Zr4MnCu (P4/mmm)

This crystal was derived from Ti4MnCu (P4/mmm) by replacing Ti by Zr.

Method
Structure relaxed by PBEsol in the program GPAW. Also run on that structure: the hybrid HSE06 (VASP) and r2SCAN (Quantum ESPRESSO). Relaxed separately: the machine-learned potential PET-OMat-S.

Computing times, on virtual CPUs of a shared AMD EPYC server
Method | k-points | One run
PBEsol (GPAW) | 12×12×4 | 2.1 min on 6 CPUs
r2SCAN (Quantum ESPRESSO) | 12×12×4 | not given
SCAN+rVV10 (VASP) | 12×12×4 | not given
HSE06 (VASP) | 10×10×4 | not given
PET-OMat-S | n/a | under 1 s on 1 CPU
One run is the wall time to compute the 6-atom cell from scratch, at fixed geometry with those k-points, plus any analysis of its bands, orbitals and charges, which differs between methods. HSE06 (VASP) takes its exact exchange from every second k-point along each axis.

The properties listed below are for a state with no moment on Mn. The formation energy's elemental references include antiferromagnetic fcc Mn. HSE06 tends to make a metal's bands too wide and its moments too large, so a GGA is often nearer to measurement. The density of states is a broadened average over interpolated bands, and can be 20% or more from the value at the Fermi level itself.

Structure
The crystal is tetragonal (P4/mmm). Its primitive cell in POSCAR format:
Zr4MnCu
1.0
3.1769 0 0
0 3.1769 0
0 0 10.7656
Zr Mn Cu
4 1 1
Direct
0 0 0.3411
0 0 0.6589
0.5 0.5 0.143
0.5 0.5 0.857
0 0 0
0.5 0.5 0.5

Stability
At 0 K, PET-OMat-S finds no imaginary vibration in a supercell of 24 atoms.

Properties
Formation energy (eV/atom): PBEsol gives −0.072, PET-OMat-S gives −0.075
Volume per atom (Å³): PBEsol gives 18.11, PET-OMat-S gives 18.86
Bulk modulus (GPa): PET-OMat-S gives 106
Density of states at E_F (states/eV per atom): PBEsol gives 1.16, HSE06 gives 0.50, r2SCAN gives 0.96

It has no band gap in PBEsol, and the states at the Fermi level are mainly Zr d and Mn d. It has none in HSE06 either.